Tetragonal Pt4Pd6LiAg from first principles

Pt4Pd6LiAg was derived from Pt2Pd3Cu (P4/mmm) by replacing 50% of the Cu by Li in an ordered pattern, then replacing Cu by Ag.

Method
We optimised the atoms and lattice with plane-wave r2SCAN in our DFT code, keeping the symmetry. For comparison we relaxed it with PBEsol (our DFT code), the machine-learned potential MACE-MPA-0 and BEEF-vdW (VASP).

Computing times, on virtual CPUs of a shared AMD EPYC server
Method | k-points | One run
r2SCAN (our DFT code) | 7×7×7 | 93 s on 1 CPU
PBEsol (our DFT code) | 7×7×7 | 55 s on 1 CPU
BEEF-vdW (VASP) | 7×7×7 | not given
r2SCAN+rVV10 (our DFT code) | 7×7×7 | 63 s on 1 CPU
MACE-MPA-0 | n/a | under 1 s on 1 CPU
One run is the wall time to compute the 12-atom cell from scratch, at fixed geometry with those k-points, plus any analysis of its bands, orbitals and charges, which differs between methods.

BEEF-vdW is a GGA with nonlocal correlation for dispersion forces, fitted with surface chemistry in mind. The density of states is a broadened average over interpolated bands, and can be 20% or more from the value at the Fermi level itself.

Structure
data_Pt4Pd6LiAg
_symmetry_space_group_name_H-M 'I4/mmm'
_symmetry_Int_Tables_number 139
_cell_length_a 3.905
_cell_length_b 3.905
_cell_length_c 23.652
_cell_angle_alpha 90
_cell_angle_beta 90
_cell_angle_gamma 90
loop_
_atom_site_label
_atom_site_fract_x
_atom_site_fract_y
_atom_site_fract_z
Li1 0 0 0.5
Ag1 0 0 0
Pd1 0 0.5 0.25
Pd2 0 0.5 0.0836
Pt1 0 0 0.3324
Pt2 0 0 0.1671

Properties
Property | r2SCAN | PBEsol | MACE-MPA-0 | BEEF-vdW
Formation energy (eV/atom) | −0.100 | −0.091 | −0.103 | −0.095
Volume per atom (Å³) | 15.03 | 14.70 | 15.51 | 15.81
Bulk modulus (GPa) | n/a | 187 | 151 | n/a
Density of states within 0.4 eV of E_F (states/eV per atom) | 1.21 | 1.26 | n/a | 1.36
Shear modulus (GPa) | n/a | 62 | 52 | n/a
Debye temperature from elasticity (K) | n/a | 284 | 262 | n/a
Highest phonon at Γ (cm⁻¹) | 331 | 347 | 300 | n/a

It has no band gap in r2SCAN, and the states at the Fermi level are mainly Pd d and Pt d.

Stability
At 0 K, r2SCAN finds no imaginary vibration at the zone centre.